Crystal record: Tl6MnO4 (P63mc)

The starting structure is that of Na6MnO4 (P63mc), with Na replaced by Tl.

Method
VASP relaxed the atoms and the lattice in PBE+U, with PBE PAW potentials (O, Mn_pv, Tl_d), a 520 eV cutoff, Gaussian smearing of 0.05 eV, U = 3.9 eV on Mn d and 2×2×4 k-points along the computed cell's own vectors. r2SCAN was run once at that geometry, with no U, from the same starting spins. The spins are collinear and spin–orbit coupling is left out, so no moment has an orbital part. An atom's moment is the part within a sphere round it, so the atoms' moments needn't add up to the cell's. In a test, such moments on V to Ni lay typically 0.2 to 0.4 μB from measured ordered moments. In a test, a search of spin orders like the one below ended with antiparallel spins for three in four known antiferromagnets, and with parallel ones for seven in eight ferromagnets.

Computing times, on virtual CPUs of a shared Intel Xeon server
Method | k-points | Work | Runs | Total CPU time
PBE+U (VASP) | 2×2×4 | 1 cell of 22 atoms, relaxed | 5 | 2.5 h
r2SCAN (VASP) | 2×2×4 | 1 cell of 22 atoms, fixed geometry | 1 | 74 min
A total includes any relaxation, mostly from another method's geometry, and further runs for band edges, spin states, other properties or references, whose cells and meshes can differ.

A machine-learned potential finds that the relaxed structure, once disturbed, distorts and gains about 13 meV per atom or more. The atoms moved far, or the cell changed much in shape, as it relaxed. So its bonds may not be those of the starting structure. The PBE+U formation energy is against the pure elements, each relaxed by the same method but with no U on Mn. It includes the fitted corrections of Wang et al. (2021) that the Materials Project uses: −0.687 eV for each O and −1.668 eV for each Mn. In a test on known compounds, such values lay typically 0.05 eV per atom from measured enthalpies, and over 0.18 in one case of ten. It doesn't show whether the crystal is stable against other compounds.

Results
Property | Method and value
Net spin moment of the 22-atom cell | PBE+U gives 10.00 μB, r2SCAN gives 10.00 μB
Formation energy | PBE+U gives −0.945 eV/atom
Volume | PBE+U gives 28.54 Å³ per atom

In PBE+U the state given has parallel spins, and a gap at the computed k-points. Its spins started with sizes of 5 μB on Mn. The crystal was first relaxed from a start with parallel spins, and one other pattern of signs was then tried at that geometry. The first state is the one given. The other had antiparallel spins that cancel, and lay within 1 meV per atom of Mn of it, above or below. So small a difference leaves the true order open. The relaxation kept the symmetry of the atoms and their starting spins. Any distortions of under 0.02 Å were then averaged out.

Structure
The crystal is hexagonal, P63mc (No. 186), with a = 11.187 Å, c = 5.794 Å. These and the sites are of the conventional cell, and the computed one has 22 atoms.

Element | Site | Position | Spin moment in PBE+U (μB) | Spin moment in r2SCAN (μB)
O | 2b | 1/3, 2/3, 0.3206 | 0.03 | 0.06
O | 6c | 0.4795, 0.2397, 0.3524 | 0.03 | 0.05
Mn | 2b | 2/3, 1/3, 0.1692 | 4.51 | 4.35
Tl | 6c | 0.1143, 0.5571, 0.1082 | 0.00 | 0.00
Tl | 6c | 0.3226, 0.1613, 0.0739 | 0.01 | 0.01